Computed properties of FeRh4Si2 (R-3m)

The starting structure is a calculated one from the Alexandria database (agm006003805).

VASP relaxed the cell in PBEsol, with PBE PAW potentials (Si, Fe, Rh_pv), a 450 eV cutoff, Gaussian smearing of 0.1 eV. A copy was also relaxed with the machine-learned potential PET-OMat-S and OFR2 (VASP).

Computing times, on virtual CPUs of a shared Intel Xeon server
Method | k-points | One run
PBEsol (VASP) | 11×11×11 | not given
OFR2 (VASP) | 11×11×11 | not given
TPSS (VASP) | 11×11×11 | not given
PET-OMat-S | n/a | under 1 s on 1 CPU
PBEsol+DMFT (w2dynamics) | 10×10×10 | 19 min on 8 CPUs
One run is the wall time to compute the 7-atom cell from scratch, at fixed geometry with those k-points, plus any analysis of its bands, orbitals and charges, which differs between methods. DMFT's k-points and times are for primitive cells, which can have fewer atoms, and one run covers its bands and all the iterations of its loop.

The anisotropy is the energy with the spins across an axis, as a mean over such directions, less that with them along it. Here that axis is the crystal's main axis of symmetry. It is the spin-orbit part alone, with no dipolar or shape energy, for a perfectly ordered crystal at 0 K, from the magnetic force theorem on a finer k-mesh than the one listed (in the first method, 18×18×18). In tests on 17 metals, PBEsol gave the measured sign for 16, but came within a factor of two for only 10. OFR2 is an orbital-free form of r2SCAN, made for metals, which takes the density's Laplacian in place of the kinetic energy density. The spins were started parallel, and another order may lie lower.

data_FeRh4Si2
_symmetry_space_group_name_H-M 'R-3m'
_symmetry_Int_Tables_number 166
_cell_length_a 4.05
_cell_length_b 4.05
_cell_length_c 19.894
_cell_angle_alpha 90
_cell_angle_beta 90
_cell_angle_gamma 120
loop_
_atom_site_label
_atom_site_fract_x
_atom_site_fract_y
_atom_site_fract_z
Si1 0 0 0.2458
Fe1 0 0 0
Rh1 0 0 0.1255
Rh2 0 0 0.3754

Formation energy (eV/atom): PBEsol gives −0.612, PET-OMat-S gives −0.588, OFR2 gives −0.588
Spin moment per atom (μB): PBEsol gives 0.58, OFR2 gives 0.58
Volume per atom (Å³): PBEsol gives 13.46, PET-OMat-S gives 13.91, OFR2 gives 13.50
Magnetocrystalline anisotropy (positive for an easy axis), in meV/atom: PBEsol gives 0.008

It has no band gap in PBEsol, and the states at the Fermi level are mainly Rh d and Fe d. Dynamical mean-field theory (PBEsol+DMFT in w2dynamics; U = 6.6 eV and J = 0.82 eV on Fe d; U = 4.5 eV and J = 0.67 eV on Rh d) describes the paramagnet at 600 K. Such results depend on U and J. The paramagnet is a bad metal, in which d electrons of Fe scatter too strongly to form quasiparticles, so it has no mass enhancement. It has unscreened d moments of up to 2.8 μB.

At 0 K, PET-OMat-S finds no imaginary vibration in a supercell of 28 atoms.